Relaxed structures: TaNbO5

In TaNbO5, every Nb atom was replaced by V or Sb. Each began in the structure of TaNbO5, and the atoms and the lattice relaxed within its symmetry.

TaVO5 (Pmn21), held on the lattice of TaNbO5, relaxed in PBE (VASP):
{"group": "Pmn2_1", "cell": {"a": 3.858, "b": 3.95, "c": 13.064}, "sites": [["O", "2a", 0, 0.0081, 0.3134], ["O", "2a", 0, 0.489, 0.8593], ["O", "2a", 0, 0.5208, 0.1492], ["O", "2a", 0, 0.9927, 0.0089], ["O", "2a", 0, 0.9958, 0.6845], ["Ta", "2a", 0, 0.9617, 0.8454], ["V", "2a", 0, 0.9297, 0.1392]]}
